Relaxed structures from a DFT study of vanadium (V, which isn't a vacancy) on Si's site in Si3N4 (P31c)

They can include metastable forms and reference structures, such as a clean host or a free molecule. Learned potentials proposed many of the starting structures, and made any amorphous part.

A periodic cell (N48Si35V, charge -2, atomic moments summing to 2.5 μB), relaxed in r2SCAN:
84
Lattice="3.8763 -6.7139 5.6197 -7.7525 0 5.6197 -3.8763 -6.7139 -5.6197" pbc="T T T"
N -3.858 -6.757 -3.981
N -2.69 -8.897 -2.604
N -6.348 -6.731 -2.568
N -2.578 -4.644 -2.583
N -5.036 -9.362 -1.281
N -8.793 -6.414 -1.254
N -1.022 -6.398 -1.25
N -1.145 -2.671 -1.265
N -3.899 -6.699 -1.203
Si -5.519 -6.133 -1.154
Si -2.56 -5.61 -1.152
N -5.66 -4.409 -1.177
Si -3.561 -8.423 -1.149
V -1.362 -10.169 -0.099
Si -6.166 -9.62 0.006
Si -7.968 -7.273 0.01
Si -0.216 -7.275 0.03
Si -5.246 -3.278 0.033
Si -2.307 -2.91 0.01
N -2.732 -8.713 0.243
N -6.327 -6.756 0.239
N -2.682 -4.592 0.236
N -1.056 -7.01 1.546
N -1.69 -2.33 1.54
N -5.593 -9.044 1.556
Si -10.307 -7.874 1.649
Si -2.573 -7.847 1.636
N -8.768 -7.057 1.552
N -5.019 -4.08 1.557
Si 0.286 -11.747 1.689
Si -5.507 -7.306 1.669
N -3.901 -6.699 1.706
Si -3.567 -5.024 1.668
Si -1.624 -0.582 1.652
N -1.136 -10.916 1.778
N -3.878 -11.2 2.525
N -7.732 -4.507 2.493
N -0.024 -4.528 2.454
Si 1.555 -3.88 2.737
Si -4.101 -12.881 2.834
Si -5.226 -10.173 2.831
Si -7.976 -6.189 2.84
Si -0.223 -6.221 2.816
Si -6.173 -3.845 2.806
Si -9.087 -3.475 2.804
Si -1.341 -3.468 2.811
Si -2.298 -10.535 2.865
N -6.505 -11.339 3.034
N 1.338 -6.93 3.043
N -6.539 -2.163 3.033
N -2.672 -8.84 3.056
N -6.332 -6.711 3.057
N -2.637 -4.605 3.051
N 2.265 -4.655 4.013
N -5.547 -4.408 4.321
N -5.006 -9.378 4.365
N -1.03 -6.414 4.366
Si 2.239 -6.254 4.379
Si -6.476 -12.328 4.469
Si -3.566 -8.428 4.467
N -3.877 -6.722 4.491
Si -5.509 -6.142 4.482
Si -2.561 -5.6 4.472
Si -7.427 -1.752 4.463
N -0.009 -8.972 5.326
N -7.633 -8.848 5.261
N -3.855 -2.238 5.281
Si -6.201 -9.61 5.622
Si -0.222 -7.28 5.637
Si -5.197 -3.277 5.58
N -6.585 -11.309 5.85
N 1.427 -6.775 5.833
N -6.482 -2.144 5.833
N -2.63 -8.814 5.863
N -6.327 -6.65 5.891
N -2.666 -4.591 5.859
N -5.5 -9.072 7.137
N -5.031 -4.08 7.083
N -1.032 -7.028 7.173
Si -2.573 -7.833 7.286
Si -5.529 -7.339 7.261
N -3.898 -6.722 7.297
Si -3.591 -5.015 7.284
N -3.867 -6.794 10.079

A periodic cell (N96Si71V, charge +1), relaxed in r2SCAN:
168
Lattice="0 13.4278 0 11.6288 6.7139 0 -3.8763 6.7139 -11.2395" pbc="T T T"
Si 7.548 19.668 -11.238
N -2.751 8.874 -11.051
N 1.247 11.313 -11.024
N -2.441 13.448 -11.013
N 5.298 13.401 -11.032
N 1.211 15.564 -11.025
N -2.625 18.02 -11.027
N 5.11 18.037 -11.02
N 1.424 20.118 -11.022
N 5.084 22.276 -11.026
N 2.718 9.334 -9.709
N -1.695 11.117 -9.711
N 2.849 13.117 -9.71
N -1.155 16.047 -9.714
N 2.204 17.826 -9.715
N -1.033 19.845 -9.714
N 6.729 19.836 -9.71
N 6.062 24.538 -9.711
Si 1.316 12.304 -9.599
Si 6.12 12.84 -9.602
Si -1.626 12.859 -9.595
N 0.002 13.427 -9.596
N 7.754 13.416 -9.604
Si 0.315 15.128 -9.601
Si 8.089 15.098 -9.582
N 6.594 16.011 -9.63
Si -2.554 19.008 -9.604
Si 5.195 19.043 -9.562
Si 2.245 19.562 -9.599
N 3.878 20.146 -9.592
Si 4.19 21.851 -9.598
N 0.001 8.952 -8.75
N 3.868 15.662 -8.738
N 7.754 22.377 -8.75
Si -0.22 7.264 -8.433
Si 1.574 9.604 -8.433
Si -1.342 9.99 -8.429
Si 3.652 13.968 -8.431
Si -2.301 16.316 -8.44
Si 5.414 16.31 -8.372
Si 2.516 16.702 -8.429
Si 7.537 20.697 -8.423
Si 6.403 23.413 -8.434
N -2.618 8.823 -8.217
N 1.202 11.29 -8.217
N -2.455 13.446 -8.212
N 5.304 13.458 -8.22
N 1.244 15.542 -8.215
N -2.665 18.003 -8.218
N 5.087 18.005 -8.205
N 1.422 20.161 -8.215
N 5.126 22.252 -8.215
N -1.025 7.018 -6.901
N 2.186 9.027 -6.903
N -1.161 10.807 -6.902
N 6.592 10.807 -6.903
N 2.848 13.728 -6.901
N -1.687 15.738 -6.91
N 6.047 15.734 -6.868
N 2.715 17.522 -6.9
N 6.722 20.441 -6.903
Si 2.245 7.294 -6.79
Si 0.313 11.725 -6.789
Si 8.066 11.722 -6.796
N 0.001 13.426 -6.786
N 7.753 13.425 -6.791
Si -1.628 14.005 -6.791
Si 6.122 13.997 -6.782
Si 1.318 14.547 -6.793
Si 9.073 14.542 -6.785
Si 4.181 18.443 -6.777
N 3.875 20.141 -6.787
Si 5.193 21.263 -6.789
N 3.876 11.187 -5.936
N 0.003 17.903 -5.944
N 7.749 17.897 -5.935
Si -0.216 6.161 -5.626
Si 2.524 10.153 -5.626
Si 5.447 10.535 -5.625
Si 3.653 12.872 -5.621
Si -1.348 16.871 -5.645
Si 6.398 16.869 -5.605
Si 1.571 17.248 -5.623
Si 9.322 17.244 -5.627
Si 7.528 19.585 -5.625
N 1.424 6.691 -5.404
N 5.087 8.847 -5.405
N 1.247 11.313 -5.407
N 8.998 11.311 -5.409
N 5.299 13.395 -5.402
N 1.21 15.56 -5.409
N 8.955 15.558 -5.407
N 5.115 18.024 -5.4
N 9.172 20.115 -5.411
N -1.162 2.612 -4.118
N -1.024 6.405 -4.092
N 2.717 9.328 -4.097
N 6.066 11.107 -4.09
N 2.847 13.12 -4.088
N 6.593 16.045 -4.082
N 2.185 17.824 -4.09
N 9.946 17.815 -4.101
N 6.717 19.831 -4.097
Si 2.244 6.131 -3.98
N 3.873 6.71 -3.977
Si 4.187 8.411 -3.985
Si 1.317 12.302 -3.982
Si 9.074 12.308 -3.992
Si 6.121 12.842 -3.978
N -0.005 13.422 -3.978
N 7.753 13.422 -3.975
Si 0.311 15.122 -3.994
Si 8.063 15.126 -3.98
Si 5.187 19.017 -3.979
Si 9.998 19.545 -3.998
N 0.003 8.949 -3.127
N 7.745 8.935 -3.133
N 3.877 15.663 -3.125
Si 9.309 9.595 -2.874
Si 7.522 7.242 -2.818
Si -0.217 7.265 -2.821
Si 1.576 9.602 -2.821
Si 6.393 9.974 -2.821
Si 3.654 13.977 -2.813
Si 5.448 16.316 -2.809
Si 2.525 16.694 -2.82
Si 10.279 16.697 -2.819
N 1.422 6.729 -2.59
N 5.118 8.822 -2.597
N 1.211 11.287 -2.598
N 8.972 11.283 -2.601
N 5.297 13.444 -2.592
N 1.234 15.543 -2.603
N 8.997 15.54 -2.598
N 5.085 18.004 -2.594
N 9.156 20.112 -2.611
N 9.942 8.962 -1.359
N 2.727 4.083 -1.282
N 6.724 7.015 -1.281
N 2.196 9.032 -1.289
N 6.6 10.794 -1.283
N 2.844 13.747 -1.273
N 10.597 13.745 -1.282
N 6.062 15.739 -1.278
N 10.469 17.517 -1.284
Si 4.198 5.014 -1.172
N 3.88 6.712 -1.167
Si 9.992 7.214 -1.201
Si 2.257 7.303 -1.178
Si 5.195 7.835 -1.17
Si 0.321 11.706 -1.173
Si 8.046 11.73 -1.208
N 0.002 13.409 -1.176
N 7.752 13.425 -1.17
Si 6.115 14.008 -1.169
Si 1.304 14.543 -1.189
Si 9.062 14.558 -1.175
N 0.052 4.552 -0.343
N 3.881 11.193 -0.316
N 7.752 17.899 -0.316
Si 1.603 3.829 -0.004
Si 7.525 6.157 -0.004
V 10.31 10.121 -0.006
Si 2.532 10.151 -0.008
Si 5.449 10.536 -0.002
Si 3.654 12.879 -0.003
Si 6.4 16.865 -0.003
Si 9.324 17.249 -0.005

A periodic cell (N96Si71V, charge -1, atomic moments summing to 1.8 μB), relaxed in r2SCAN:
168
Lattice="0 13.4278 0 11.6288 6.7139 0 -3.8763 6.7139 -11.2395" pbc="T T T"
Si 7.547 19.642 -11.236
N -2.786 8.884 -11.053
N 1.256 11.311 -11.021
N 5.307 13.379 -11.041
N -2.438 13.497 -10.986
N 1.209 15.56 -11.027
N -2.62 18.005 -11.029
N 5.088 18.076 -11.014
N 1.423 20.116 -11.023
N 5.073 22.272 -11.026
N 2.722 9.336 -9.705
N -1.665 11.111 -9.715
N 2.857 13.118 -9.711
N -1.147 16.049 -9.713
N 2.176 17.822 -9.706
N -1.026 19.832 -9.712
N 6.727 19.844 -9.704
N 6.066 24.532 -9.712
Si 1.325 12.304 -9.599
Si 6.127 12.845 -9.607
Si -1.625 12.855 -9.601
N 0.009 13.424 -9.59
N 7.766 13.401 -9.603
Si 0.32 15.125 -9.599
Si 8.048 15.109 -9.559
Si -2.553 19.002 -9.608
Si 5.192 19.005 -9.616
Si 2.251 19.558 -9.599
N 3.871 20.148 -9.576
Si 4.189 21.836 -9.596
N 6.605 15.965 -9.519
N 0.013 8.945 -8.754
N 3.865 15.662 -8.718
N 7.755 22.373 -8.744
Si -0.222 7.259 -8.43
Si 1.579 9.601 -8.433
Si -1.337 9.981 -8.439
Si 3.66 13.973 -8.429
Si -2.302 16.31 -8.445
Si 5.435 16.318 -8.379
Si 2.521 16.699 -8.426
Si 7.533 20.684 -8.433
Si 6.403 23.408 -8.434
N -2.585 8.798 -8.217
N 1.212 11.288 -8.214
N -2.453 13.437 -8.211
N 5.297 13.43 -8.211
N 1.242 15.537 -8.21
N -2.664 17.996 -8.219
N 5.08 18.012 -8.198
N 1.42 20.156 -8.212
N 5.123 22.254 -8.212
N -1.022 7.008 -6.893
N 2.184 9.021 -6.9
N -1.157 10.798 -6.905
N 6.593 10.802 -6.901
N 2.845 13.719 -6.898
N -1.686 15.731 -6.919
N 2.709 17.524 -6.894
N 6.725 20.439 -6.901
Si 2.242 7.285 -6.788
Si 0.313 11.72 -6.791
Si 8.065 11.722 -6.799
N -0.001 13.42 -6.783
N 7.75 13.424 -6.795
Si -1.633 13.998 -6.793
Si 6.114 13.999 -6.783
Si 1.318 14.543 -6.789
Si 9.076 14.536 -6.79
N 6.008 15.726 -6.831
Si 4.185 18.439 -6.787
N 3.873 20.141 -6.775
Si 5.194 21.256 -6.792
N 3.873 11.18 -5.934
N 0.005 17.9 -5.946
N 7.744 17.883 -5.932
Si -1.349 16.868 -5.654
Si -0.218 6.154 -5.617
Si 2.525 10.146 -5.625
Si 5.447 10.53 -5.622
Si 3.651 12.866 -5.619
Si 6.385 16.857 -5.596
Si 1.57 17.241 -5.621
Si 9.32 17.229 -5.636
Si 7.521 19.573 -5.629
N 1.423 6.687 -5.397
N 5.083 8.841 -5.408
N 1.247 11.307 -5.406
N 9.005 11.316 -5.42
N 5.296 13.382 -5.4
N 8.955 15.546 -5.408
N 1.211 15.552 -5.403
N 5.106 18.016 -5.396
N 9.168 20.096 -5.418
N -1.026 6.393 -4.084
N 2.718 9.321 -4.099
N 6.057 11.103 -4.09
N 2.84 13.112 -4.087
N -1.174 16.035 -4.147
N 6.596 16.04 -4.069
N 2.181 17.817 -4.085
N 9.962 17.792 -4.117
N 6.705 19.821 -4.106
Si 2.242 6.125 -3.971
N 3.87 6.703 -3.972
Si 4.191 8.403 -3.984
Si 1.307 12.298 -3.979
Si 9.067 12.288 -3.979
Si 6.117 12.835 -3.973
N -0.017 13.415 -3.979
N 7.748 13.415 -3.984
Si 0.292 15.121 -3.987
Si 8.064 15.115 -3.98
Si 5.184 19.009 -3.982
Si 9.987 19.521 -4.001
N 7.721 8.913 -3.191
N 0.008 8.937 -3.138
N 3.88 15.654 -3.139
Si 9.295 9.561 -2.874
Si 7.524 7.228 -2.829
Si -0.219 7.254 -2.807
Si 1.578 9.591 -2.823
Si 6.401 9.966 -2.821
Si 3.645 13.973 -2.809
Si 5.447 16.311 -2.805
Si 2.528 16.683 -2.816
Si 10.283 16.681 -2.825
N 1.428 6.731 -2.583
N 5.11 8.816 -2.594
N 1.211 11.274 -2.602
N 8.942 11.255 -2.618
N 5.288 13.44 -2.59
N 1.244 15.527 -2.609
N 8.998 15.534 -2.602
N 5.095 18 -2.594
N 9.12 20.018 -2.617
N 9.928 8.868 -1.478
N 2.762 4.048 -1.28
N 6.723 7.01 -1.286
N 2.206 9.03 -1.295
N 6.599 10.786 -1.292
N 2.835 13.75 -1.268
N 10.605 13.771 -1.276
N 6.052 15.733 -1.272
N 10.474 17.492 -1.285
Si 4.203 5.001 -1.17
N 3.88 6.702 -1.164
Si 9.982 7.212 -1.238
Si 2.255 7.298 -1.161
Si 5.194 7.828 -1.17
Si 0.321 11.693 -1.172
Si 8.087 11.704 -1.157
N -0.001 13.38 -1.178
N 7.747 13.422 -1.192
Si 6.125 13.996 -1.171
Si 1.277 14.543 -1.176
Si 9.058 14.544 -1.173
N 0.143 4.621 -0.413
N 3.885 11.19 -0.324
N 7.752 17.893 -0.318
Si 1.589 3.849 -0.017
Si 7.536 6.155 -0.008
V 10.439 10.038 -0.047
Si 2.542 10.147 -0.011
Si 5.46 10.533 -0.01
Si 3.655 12.877 -0.006
Si 6.404 16.86 0
Si 9.325 17.242 -0.004

A periodic cell (N96Si71V, charge -3, atomic moments summing to 1.7 μB), relaxed in r2SCAN:
168
Lattice="0 13.4278 0 11.6288 6.7139 0 -3.8763 6.7139 -11.2395" pbc="T T T"
Si -2.341 10.549 -11.224
Si 1.609 17.243 -11.236
Si 7.513 19.6 -11.208
Si 2.516 23.565 -11.237
Si 5.455 24.02 -11.2
N 5.286 13.291 -11.119
N -2.716 8.847 -11.015
N 1.237 11.301 -11.014
N -2.455 13.477 -10.991
N 1.216 15.554 -11.028
N -2.581 17.947 -11.043
N 5.07 18.143 -11.029
N 1.44 20.11 -11.025
N 5.078 22.304 -11.019
V 6.455 16.686 -10.927
N 2.71 9.329 -9.703
N -1.653 11.118 -9.709
N 2.846 13.122 -9.713
N -1.133 16.03 -9.707
N 2.179 17.824 -9.692
N -0.958 19.761 -9.699
N 6.71 19.88 -9.686
N 6.076 24.613 -9.704
Si 1.326 12.304 -9.597
Si -1.631 12.857 -9.602
Si 6.175 13.143 -9.612
N 7.923 13.255 -9.608
N 0.008 13.425 -9.585
Si 8.108 14.952 -9.576
Si 0.344 15.122 -9.589
N 6.425 15.072 -9.574
Si -2.461 18.888 -9.595
Si 5.205 18.97 -9.581
Si 2.277 19.561 -9.591
N 3.88 20.167 -9.565
Si 4.199 21.843 -9.595
N 0 8.934 -8.747
N 3.913 15.667 -8.74
N 7.749 22.39 -8.733
Si 5.6 16.38 -8.641
Si 6.391 23.466 -8.466
Si -0.208 7.24 -8.428
Si 1.568 9.596 -8.435
Si -1.352 9.978 -8.446
Si 3.676 13.986 -8.422
Si -2.293 16.273 -8.424
Si 2.588 16.696 -8.418
Si 7.519 20.706 -8.429
N -2.614 8.812 -8.224
N 1.205 11.283 -8.212
N -2.456 13.454 -8.212
N 1.267 15.542 -8.207
N -2.595 17.95 -8.174
N 4.97 18.059 -8.158
N 1.433 20.161 -8.201
N 5.122 22.281 -8.207
N 5.229 13.305 -8.132
N -1.032 7.011 -6.898
N 2.169 9.035 -6.892
N -1.164 10.793 -6.905
N 6.606 10.799 -6.896
N 2.83 13.729 -6.891
N -1.678 15.713 -6.89
N 6.065 15.769 -6.933
N 2.68 17.52 -6.865
N 6.722 20.461 -6.888
Si 2.239 7.301 -6.773
Si 0.309 11.715 -6.791
Si 8.067 11.727 -6.81
N -0.002 13.415 -6.783
N 7.735 13.426 -6.809
Si -1.633 13.986 -6.787
Si 6.091 14.041 -6.822
Si 1.314 14.549 -6.787
Si 9.054 14.54 -6.799
Si 4.146 18.452 -6.76
Si 5.187 21.275 -6.793
N 3.858 20.172 -6.726
N 3.877 11.192 -5.923
N -0.017 17.899 -5.925
N 7.736 17.895 -5.923
Si 6.364 16.855 -5.654
Si -0.237 6.157 -5.612
Si 2.527 10.159 -5.623
Si 5.457 10.541 -5.629
Si 3.66 12.886 -5.628
Si -1.368 16.863 -5.625
Si 1.547 17.235 -5.608
Si 9.309 17.234 -5.633
Si 7.513 19.581 -5.625
N 1.405 6.692 -5.39
N 5.082 8.856 -5.4
N 1.24 11.309 -5.402
N 8.991 11.319 -5.415
N 5.292 13.433 -5.395
N 1.185 15.549 -5.392
N 8.956 15.55 -5.41
N 5.093 18.021 -5.382
N 9.166 20.09 -5.416
N -1.182 2.614 -4.108
N -1.041 6.403 -4.08
N 2.713 9.324 -4.099
N 6.056 11.116 -4.091
N 2.84 13.115 -4.086
N 6.58 16.048 -4.094
N 2.161 17.817 -4.072
N 9.961 17.79 -4.114
N 6.696 19.832 -4.101
Si 2.229 6.125 -3.967
N 3.859 6.708 -3.955
Si 4.188 8.409 -3.981
Si 1.307 12.299 -3.974
Si 9.052 12.291 -3.978
Si 6.111 12.853 -3.986
N -0.02 13.411 -3.976
N 7.743 13.426 -3.99
Si 0.278 15.12 -3.969
Si 8.054 15.128 -3.986
Si 5.177 19.011 -3.974
Si 9.982 19.521 -3.997
N 7.732 8.927 -3.168
N 0.003 8.937 -3.127
N 3.862 15.66 -3.128
Si 7.524 7.242 -2.824
Si -0.235 7.253 -2.792
Si 1.573 9.589 -2.819
Si 9.314 9.574 -2.792
Si 6.409 9.979 -2.817
Si 3.64 13.973 -2.804
Si 5.437 16.312 -2.816
Si 2.507 16.687 -2.795
Si 10.277 16.687 -2.809
N 1.41 6.72 -2.581
N 5.112 8.824 -2.594
N 1.21 11.273 -2.596
N 8.931 11.272 -2.618
N 5.284 13.443 -2.593
N 1.238 15.515 -2.595
N 8.992 15.54 -2.603
N 5.074 17.998 -2.587
N 9.123 20.043 -2.632
N 9.917 8.896 -1.388
N 2.721 4.06 -1.262
N 6.708 6.996 -1.293
N 2.221 9.005 -1.308
N 6.598 10.802 -1.293
N 2.841 13.729 -1.262
N 10.598 13.763 -1.263
N 6.032 15.735 -1.278
N 10.474 17.499 -1.279
Si 4.18 4.992 -1.158
N 3.872 6.696 -1.158
Si 9.97 7.239 -1.235
Si 2.241 7.277 -1.157
Si 5.191 7.822 -1.174
Si 0.322 11.69 -1.15
Si 8.088 11.732 -1.16
N -0.003 13.379 -1.174
N 7.742 13.45 -1.208
Si 6.124 14.002 -1.176
Si 1.28 14.533 -1.158
Si 9.06 14.564 -1.156
N 0.058 4.557 -0.299
N 3.908 11.168 -0.337
N 7.726 17.874 -0.328
Si 7.525 6.131 -0.012
Si 2.576 10.108 -0.023
Si 3.683 12.853 -0.01

A periodic cell (N96Si71V, charge -2, atomic moments summing to 2.5 μB), relaxed in r2SCAN:
168
Lattice="0 13.4278 0 11.6288 6.7139 0 -3.8763 6.7139 -11.2395" pbc="T T T"
Si 2.525 23.58 -11.233
N -2.793 8.906 -11.05
N 1.255 11.322 -11.016
N 5.303 13.366 -11.038
N -2.434 13.566 -10.958
N 1.209 15.568 -11.022
N -2.616 18.009 -11.028
N 5.092 18.112 -11.019
N 1.425 20.124 -11.02
N 5.068 22.284 -11.022
N 2.723 9.345 -9.699
N -1.667 11.132 -9.722
N 2.851 13.125 -9.706
N -1.144 16.067 -9.71
N 2.171 17.829 -9.698
N -1.022 19.836 -9.708
N 6.737 19.851 -9.704
N 6.067 24.538 -9.707
Si 1.322 12.313 -9.595
Si -1.629 12.875 -9.6
Si 6.126 12.859 -9.602
N 0.011 13.437 -9.583
N 7.771 13.394 -9.606
Si 0.319 15.137 -9.595
Si 8.026 15.112 -9.555
Si -2.551 19.007 -9.61
Si 5.199 19.006 -9.627
Si 2.256 19.566 -9.595
N 3.872 20.158 -9.565
Si 4.19 21.842 -9.592
N 6.568 15.867 -9.462
N 0.013 8.957 -8.755
N 3.852 15.662 -8.699
N 7.755 22.382 -8.738
Si -1.344 9.992 -8.453
Si -0.225 7.271 -8.428
Si 1.577 9.61 -8.431
Si 3.658 13.974 -8.42
Si -2.303 16.318 -8.442
Si 5.431 16.31 -8.374
Si 2.519 16.706 -8.418
Si 7.533 20.69 -8.434
Si 6.403 23.416 -8.432
N -2.578 8.802 -8.223
N 1.21 11.297 -8.208
N -2.454 13.447 -8.202
N 5.282 13.408 -8.193
N 1.233 15.55 -8.201
N -2.662 18.003 -8.218
N 5.078 18.015 -8.2
N 1.418 20.165 -8.21
N 5.121 22.265 -8.207
N -1.023 7.019 -6.89
N 2.18 9.03 -6.896
N -1.162 10.806 -6.912
N 6.593 10.81 -6.898
N 2.834 13.722 -6.891
N -1.687 15.743 -6.915
N 2.706 17.536 -6.888
N 6.724 20.449 -6.899
Si 2.241 7.293 -6.786
Si 0.307 11.728 -6.788
Si 8.061 11.739 -6.804
N -0.005 13.43 -6.778
N 7.743 13.439 -6.8
Si -1.636 14.009 -6.787
Si 6.104 14.012 -6.782
Si 9.072 14.548 -6.795
Si 1.312 14.554 -6.782
N 5.971 15.734 -6.796
Si 4.187 18.446 -6.791
N 3.871 20.149 -6.77
Si 5.193 21.264 -6.79
N 3.87 11.188 -5.933
N 0.005 17.913 -5.947
N 7.739 17.889 -5.925
Si -1.351 16.883 -5.653
Si -0.22 6.165 -5.612
Si 2.521 10.156 -5.623
Si 5.446 10.541 -5.62
Si 3.649 12.875 -5.615
Si 6.375 16.866 -5.586
Si 9.319 17.236 -5.639
Si 1.568 17.252 -5.615
Si 7.518 19.581 -5.625
N 1.423 6.698 -5.393
N 5.081 8.852 -5.406
N 1.243 11.317 -5.403
N 9.004 11.334 -5.43
N 5.293 13.386 -5.394
N 1.206 15.564 -5.396
N 8.95 15.554 -5.408
N 5.102 18.032 -5.391
N 9.165 20.105 -5.415
N -1.175 16.054 -4.152
N -1.028 6.405 -4.08
N 2.718 9.333 -4.098
N 6.054 11.111 -4.087
N 2.836 13.119 -4.084
N 6.596 16.054 -4.059
N 2.178 17.828 -4.079
N 9.969 17.794 -4.124
N 6.7 19.834 -4.106
Si 2.24 6.136 -3.964
N 3.868 6.716 -3.968
Si 4.191 8.415 -3.979
Si 1.299 12.311 -3.976
Si 9.062 12.294 -3.979
Si 6.115 12.843 -3.969
N -0.025 13.426 -3.975
N 7.746 13.425 -3.988
Si 0.28 15.136 -3.976
Si 8.06 15.125 -3.978
Si 5.183 19.023 -3.979
Si 9.979 19.524 -3.995
N 7.717 8.916 -3.211
N 0.009 8.948 -3.14
N 3.881 15.66 -3.145
Si 9.295 9.566 -2.863
Si 7.53 7.236 -2.825
Si -0.219 7.264 -2.8
Si 1.577 9.601 -2.821
Si 6.411 9.971 -2.821
Si 3.639 13.982 -2.804
Si 5.445 16.32 -2.798
Si 2.529 16.689 -2.811
Si 10.282 16.688 -2.824
N 1.435 6.757 -2.581
N 5.11 8.828 -2.591
N 1.207 11.284 -2.602
N 8.922 11.262 -2.629
N 5.283 13.447 -2.587
N 1.246 15.532 -2.607
N 8.995 15.547 -2.602
N 5.102 18.012 -2.592
N 9.103 19.979 -2.613
N 9.886 8.835 -1.501
N 2.79 4.035 -1.276
N 6.723 7.018 -1.281
N 2.214 9.043 -1.298
N 6.599 10.793 -1.291
N 2.832 13.76 -1.263
N 10.606 13.805 -1.272
N 6.043 15.741 -1.265
N 10.475 17.496 -1.282
Si 4.207 5.008 -1.169
N 3.883 6.71 -1.159
Si 9.966 7.218 -1.236
Si 5.197 7.837 -1.168
Si 0.32 11.703 -1.169
N -0.006 13.383 -1.175
N 7.744 13.436 -1.202
Si 6.126 14.002 -1.17
Si 1.264 14.556 -1.166
Si 9.055 14.555 -1.17
Si 2.257 7.312 -1.149
Si 8.1 11.709 -1.148
N 0.213 4.705 -0.523
N 3.89 11.201 -0.323
N 7.747 17.897 -0.315
Si 1.577 3.879 -0.035
Si 7.535 6.16 -0.002
V 10.516 10.036 -0.047
Si 2.548 10.157 -0.012
Si 5.466 10.542 -0.009
Si 3.657 12.887 -0.004
Si 11.438 12.94 -0.009
Si 9.324 17.255 0.001
